Relaxed structures: TiNiGe

Films of TiNiGe with (010) faces were cut to different thicknesses. Each has the bulk's composition, and bare surfaces. Indices refer to the conventional cell of the ordered crystal (Pnma). The in-plane lattice was held at the bulk's, and all atoms relaxed.

The (010) surface of TiNiGe (Pnma), 5.6 Å film, relaxed in r2SCAN (VASP):
18
Lattice="7.0961 0 0 0 6.2305 0 0 0 16.7094" pbc="T T F"
Ge 0.478 1.785 6.239
Ge 3.07 4.9 6.239
Ni 2.759 1.047 6.507
Ni 0.789 4.163 6.507
Ti 5.12 3.076 6.619
Ti 5.524 6.191 6.619
Ti 1.475 0.027 8.355
Ge 4.122 1.335 8.355
Ni 6.507 1.908 8.355
Ti 2.073 3.142 8.355
Ge 6.522 4.45 8.355
Ni 4.137 5.023 8.355
Ti 5.12 3.076 10.09
Ti 5.524 6.191 10.09
Ni 2.759 1.047 10.203
Ni 0.789 4.163 10.203
Ge 0.478 1.785 10.47
Ge 3.07 4.9 10.47

The (010) surface of TiNiGe (Pnma), 5.6 Å film, relaxed in PBEsol (GPAW):
18
Lattice="7.0748 0 0 0 6.179 0 0 0 16.7094" pbc="T T F"
Ge 0.482 1.785 6.242
Ge 3.056 4.874 6.242
Ni 2.762 1.083 6.499
Ni 0.775 4.173 6.499
Ti 5.079 3.024 6.627
Ti 5.534 6.114 6.627
Ti 1.454 0.03 8.355
Ge 4.12 1.285 8.355
Ni 6.497 1.862 8.355
Ti 2.084 3.119 8.355
Ge 6.493 4.375 8.355
Ni 4.116 4.951 8.355
Ti 5.079 3.024 10.082
Ti 5.534 6.114 10.082
Ni 2.762 1.083 10.21
Ni 0.775 4.173 10.21
Ge 0.482 1.785 10.467
Ge 3.056 4.874 10.467

The (010) surface of TiNiGe (Pnma), 7.4 Å film, relaxed in r2SCAN (VASP):
24
Lattice="7.0961 0 0 0 6.2305 0 0 0 18.5641" pbc="T T F"
Ge 0.533 1.655 6.255
Ge 3.015 4.77 6.255
Ti 5.463 0.045 6.538
Ti 5.181 3.16 6.538
Ni 2.892 0.923 6.64
Ni 0.656 4.039 6.64
Ti 2.145 3.006 8.185
Ti 1.403 6.121 8.185
Ge 4.349 1.533 8.382
Ni 6.622 2.24 8.369
Ge 6.295 4.649 8.382
Ni 4.022 5.355 8.369
Ni 3.074 0.875 10.195
Ge 0.801 1.582 10.182
Ni 0.474 3.991 10.195
Ge 2.747 4.697 10.182
Ti 5.693 0.11 10.379
Ti 4.951 3.225 10.379
Ni 6.44 2.192 11.924
Ni 4.204 5.307 11.924
Ti 1.915 3.07 12.026
Ti 1.633 6.186 12.026
Ge 4.081 1.46 12.31
Ge 6.563 4.575 12.31
